Trigonal HfZr3V3N7 from first principles

The starting structure is that of ZrN (Fm-3m), with 1/7 of the Zr replaced by Hf and 3/7 of the Zr replaced by V in one ordered arrangement.

The geometry is from r2SCAN (500 eV cutoff) under symmetry constraints. Values from PBEsol and the machine-learned potential PET-OMAD-S follow a separate relaxation.

Computing times, on virtual CPUs of a shared AMD EPYC server
Method | k-points | One run
r2SCAN | 11×11×11 | 2.2 min on 2 CPUs
PBEsol | 11×11×11 | 84 s on 2 CPUs
r2SCAN+rVV10+SOC | 11×11×11 | 4 min on 4 CPUs
PET-OMAD-S | n/a | under 1 s on 1 CPU
PBEsol+DMFT (w2dynamics) | 12×12×12 | not given
One run is the wall time to compute the 14-atom cell from scratch, at fixed geometry with those k-points, plus any analysis of its bands, orbitals and charges, which differs between methods. DMFT's k-points and times are for primitive cells, which can have fewer atoms, and one run covers its bands and all the iterations of its loop.

Bulk HfZr3V3N7 was computed without spin, since parallel spins gain little or nothing in it. At its relaxed geometry under PBEsol, an antiparallel start keeps its moments and ends about 5 meV per magnetic atom lower, which may be the k-mesh's error, so whether it is magnetic is left open. The density of states is a broadened average over interpolated bands, and can be 20% or more from the value at the Fermi level itself.

Formation energy (eV/atom): r2SCAN gives −1.532, PBEsol gives −1.525, PET-OMAD-S gives −1.576
Bulk modulus (GPa): PBEsol gives 274, PET-OMAD-S gives 257
Density of states within 0.4 eV of E_F (states/eV per atom): r2SCAN gives 0.53, PBEsol gives 0.59
Shear modulus (GPa): PBEsol gives 136, PET-OMAD-S gives 134

At 0 K, PBEsol finds no imaginary vibration at the zone centre, though PET-OMAD-S finds it unstable, with imaginary vibration in a supercell of 56 atoms (down to 187i cm⁻¹).

The crystal is trigonal, R3m (No. 160, hexagonal axes), with a = 3.145 Å, c = 51.904 Å. Its sites are N 3a (0, 0, 0.0030), 3a (0, 0, 0.7127), 3a (0, 0, 0.4223), 3a (0, 0, 0.1393), 3a (0, 0, 0.8603), 3a (0, 0, 0.5753), 3a (0, 0, 0.2866); V 3a (0, 0, 0.3612), 3a (0, 0, 0.0644), 3a (0, 0, 0.9321); Zr 3a (0, 0, 0.7810), 3a (0, 0, 0.4991), 3a (0, 0, 0.6444); Hf 3a (0, 0, 0.2184).